Relaxed structures: BiSb3Se6

The amount of Br in BiSb3Se6 was varied, by putting it in place of one Se atom (site 2 of 6) in cells of 40 and 10 atoms. In each cell the atoms and the lattice relaxed.

Br substituting for Se (site 2 of 6) in BiSb3Se6 (R3m), 4.17% Br, relaxed in PBE+D3(BJ) (Quantum ESPRESSO):
{"group": "R3m", "cell": {"a": 8.145, "c": 56.4}, "sites": [["Bi", "3a", 0, 0, 0.7999], ["Bi", "9b", 0.0029, 0.5015, 0.7987], ["Br", "3a", 0, 0, 0.8967], ["Sb", "3a", 0, 0, 0.2002], ["Sb", "3a", 0, 0, 0.3012], ["Sb", "3a", 0, 0, 0.6992], ["Sb", "9b", 0.0002, 0.5001, 0.6995], ["Sb", "9b", 0.0005, 0.5003, 0.301], ["Sb", "9b", 0.0114, 0.5057, 0.1996], ["Se", "3a", 0, 0, 0.0002], ["Se", "3a", 0, 0, 0.1035], ["Se", "3a", 0, 0, 0.3933], ["Se", "3a", 0, 0, 0.5028], ["Se", "3a", 0, 0, 0.607], ["Se", "9b", 0.1668, 0.3335, 0.7267], ["Se", "9b", 0.1674, 0.3348, 0.3337], ["Se", "9b", 0.1675, 0.3349, 0.4375], ["Se", "9b", 0.1676, 0.3353, 0.8342], ["Se", "9b", 0.1686, 0.3372, 0.9406], ["Se", "9b", 0.1688, 0.3375, 0.2273]]}

Br substituting for Se (site 2 of 6) in BiSb3Se6 (R3m), 16.7% Br, relaxed in PBE+D3(BJ) (Quantum ESPRESSO):
10
Lattice="-4.1539 0 0 2.0769 -3.5974 0 2.0769 1.1991 18.6541" pbc="T T T"
Se 0 0 0.126
Sb 0 -2.398 1.893
Se -2.077 -1.199 3.408
Se 0 0 5.777
Bi 0 -2.398 7.26
Se 2.077 -1.199 9.416
Sb 0 0 10.937
Br 0 -2.398 12.697
Se 2.077 -1.199 15.475
Sb 0 0 16.953
